Computed properties of SrScSb (I4/mmm)

The starting structure is a calculated one from the Alexandria database (agm002314292).

Method
Structure relaxed by r2SCAN in the program VASP. Also run on that structure: v2-sregTM (VASP). Relaxed separately: PBEsol (GPAW) and the machine-learned potential SevenNet-l3i5.

Computing times, on virtual CPUs of a shared Intel Xeon server
Method | k-points | One run
r2SCAN (VASP) | 9×9×9 | not given
r2SCAN (GPAW) | 9×9×9 | 20 min on 8 CPUs
PBEsol (GPAW) | 9×9×9 | 7.9 min on 8 CPUs
v2-sregTM (VASP) | 9×9×9 | not given
LAK (VASP) | 9×9×9 | not given
SevenNet-l3i5 | n/a | under 1 s on 1 CPU
One run is the wall time to compute the 6-atom cell from scratch, at fixed geometry with those k-points, plus any analysis of its bands, orbitals and charges, which differs between methods.

v2-sregTM is a simplified and regularised form of Tao and Mo's meta-GGA. The density of states is a broadened average over interpolated bands, and can be 20% or more from the value at the Fermi level itself.

Structure
Tetragonal, I4/mmm (No. 139), with a = 4.660 Å, c = 16.825 Å
Sc 4c (0, 1/2, 0)
Sr 4e (0, 0, 0.1716)
Sb 4e (0, 0, 0.3788)

Stability
At 0 K, SevenNet-l3i5 finds no imaginary vibration in a supercell of 24 atoms.

Properties
Property | r2SCAN | PBEsol | SevenNet-l3i5 | v2-sregTM
Formation energy (eV/atom) | −0.956 | −0.840 | −0.816 | n/a
Volume per atom (Å³) | 30.45 | 29.21 | 30.31 | n/a
Bulk modulus (GPa) | n/a | n/a | 42 | n/a
Density of states at E_F (states/eV per atom) | 1.11 | 1.28 | n/a | 1.27

It has no band gap in r2SCAN, and the states at the Fermi level are mainly Sc d.